Relaxed structures: CeNiSb2

Films of CeNiSb2 were cut with (100) or (101) faces. Each has the bulk's composition, and bare surfaces. The in-plane lattice was held at the bulk's, and all atoms relaxed.

CeNiSb2 (P4/nmm), relaxed in PBEsol:
{"group": "P4/nmm", "origin": 2, "cell": {"a": 4.331, "c": 9.35}, "sites": [["Ce", "2c", 0.25, 0.25, 0.7657], ["Ni", "2a", 0.25, 0.75, 0], ["Sb", "2b", 0.25, 0.75, 0.5], ["Sb", "2c", 0.25, 0.25, 0.1447]]}

The (100) surface of CeNiSb2 (P4/nmm), 13.0 Å film, relaxed in PBEsol:
24
Lattice="4.331 0 0 0 9.3498 0 0 0 23.8275" pbc="T T F"
Sb 2.166 8.123 6.19
Sb 0 4.454 6.468
Ce 2.166 2.014 6.626
Ni 0 9.182 6.917
Ni 2.166 0.009 8.459
Ce 0 7.054 8.484
Sb 2.166 4.558 8.562
Sb 0 1.356 8.871
Sb 2.166 7.986 10.649
Sb 0 4.663 10.789
Ce 2.166 2.207 10.958
Ni 0 9.301 11.061
Ni 2.166 0.049 12.766
Ce 0 7.143 12.87
Sb 2.166 4.687 13.038
Sb 0 1.364 13.179
Sb 2.166 7.994 14.957
Ce 2.166 2.296 15.344
Sb 0 4.791 15.265
Ni 0 9.341 15.368
Ni 2.166 0.168 16.911
Ce 0 7.336 17.202
Sb 2.166 4.896 17.359
Sb 0 1.227 17.638

The (101) surface of CeNiSb2 (P4/nmm), 11.8 Å film, relaxed in PBEsol:
24
Lattice="10.3042 0 0 0 4.331 0 0 0 23.9623" pbc="T T F"
Sb 8.527 0 6.34
Sb 4.132 0 7.012
Ni 9.118 2.166 7.428
Ce 6.553 2.166 8
Ce 1.004 0 8.053
Ni 8.615 0 8.926
Sb 3.369 2.166 8.871
Sb 9.732 2.166 9.815
Sb 6.419 0 10.292
Sb 2.387 0 10.973
Ni 7.498 2.166 11.143
Ce 4.696 2.166 11.894
Ce 9.541 0 12.068
Ni 6.739 0 12.819
Sb 1.546 2.166 12.989
Sb 7.818 2.166 13.671
Sb 4.505 0 14.147
Ni 5.622 2.166 15.036
Sb 0.564 0 15.091
Ce 2.929 2.166 15.909
Ce 7.684 0 15.962
Ni 5.119 0 16.535
Sb 10.105 2.166 16.95
Sb 5.71 2.166 17.623
